Relaxed structures: CaLa2Ag6

In CaLa2Ag6, one La atom in 6 was replaced by Zr or Ce. All runs used one cell of 27 atoms, in which the atoms and the lattice relaxed.

CaLa2Ag6 (P6/mmm), relaxed in r2SCAN+SOC:
{"group": "P6/mmm", "cell": {"a": 8.245, "c": 3.738}, "sites": [["Ag", "6k", 0, 0.3317, 0.5], ["Ca", "1a", 0, 0, 0], ["La", "2c", "1/3", "2/3", 0]]}

CaLa2Ag6 (P6/mmm), relaxed in HSE12s:
{"group": "P6/mmm", "cell": {"a": 8.364, "c": 3.769}, "sites": [["Ag", "6k", 0, 0.3321, 0.5], ["Ca", "1a", 0, 0, 0], ["La", "2c", "1/3", "2/3", 0]]}

Zr substituting for La in CaLa2Ag6 (P6/mmm), 1 in 6, relaxed in r2SCAN:
{"group": "P-6m2", "cell": {"a": 8.278, "c": 10.712}, "sites": [["Ag", "6m", 0.3348, 0.0018, 0.5], ["Ag", "12o", 0.3322, 0.0021, 0.1487], ["Ca", "1e", "2/3", "1/3", 0], ["Ca", "2i", "2/3", "1/3", 0.3294], ["La", "1c", "1/3", "2/3", 0], ["La", "2g", 0, 0, 0.3239], ["La", "2h", "1/3", "2/3", 0.3287], ["Zr", "1a", 0, 0, 0]]}

Zr substituting for La in CaLa2Ag6 (P6/mmm), 1 in 6, relaxed in PBEsol:
{"group": "P-6m2", "cell": {"a": 8.244, "c": 10.264}, "sites": [["Ag", "6m", 0.3347, 0.0018, 0.5], ["Ag", "12o", 0.3322, 0.0019, 0.1499], ["Ca", "1e", "2/3", "1/3", 0], ["Ca", "2i", "2/3", "1/3", 0.3298], ["La", "1c", "1/3", "2/3", 0], ["La", "2g", 0, 0, 0.3241], ["La", "2h", "1/3", "2/3", 0.3296], ["Zr", "1a", 0, 0, 0]]}

Zr substituting for La in CaLa2Ag6 (P6/mmm), 1 in 6, relaxed in r2SCAN+SOC:
{"group": "P-6m2", "cell": {"a": 8.272, "c": 10.721}, "sites": [["Ag", "6m", 0.3348, 0.0017, 0.5], ["Ag", "12o", 0.3321, 0.0021, 0.1485], ["Ca", "1e", "2/3", "1/3", 0], ["Ca", "2i", "2/3", "1/3", 0.3293], ["La", "1c", "1/3", "2/3", 0], ["La", "2g", 0, 0, 0.3239], ["La", "2h", "1/3", "2/3", 0.3287], ["Zr", "1a", 0, 0, 0]]}

Zr substituting for La in CaLa2Ag6 (P6/mmm), 1 in 6, relaxed in HSE06:
{"group": "P-6m2", "cell": {"a": 8.355, "c": 10.778}, "sites": [["Ag", "6m", 0.3343, 0.0013, 0.5], ["Ag", "12o", 0.3313, 0.0016, 0.1484], ["Ca", "1e", "2/3", "1/3", 0], ["Ca", "2i", "2/3", "1/3", 0.3296], ["La", "1c", "1/3", "2/3", 0], ["La", "2g", 0, 0, 0.3235], ["La", "2h", "1/3", "2/3", 0.3292], ["Zr", "1a", 0, 0, 0]]}

Zr substituting for La in CaLa2Ag6 (P6/mmm), 1 in 6, relaxed in HSE12s:
{"group": "P-6m2", "cell": {"a": 8.382, "c": 10.822}, "sites": [["Ag", "6m", 0.3343, 0.0014, 0.5], ["Ag", "12o", 0.3312, 0.0017, 0.1482], ["Ca", "1e", "2/3", "1/3", 0], ["Ca", "2i", "2/3", "1/3", 0.3297], ["La", "1c", "1/3", "2/3", 0], ["La", "2g", 0, 0, 0.3232], ["La", "2h", "1/3", "2/3", 0.3294], ["Zr", "1a", 0, 0, 0]]}
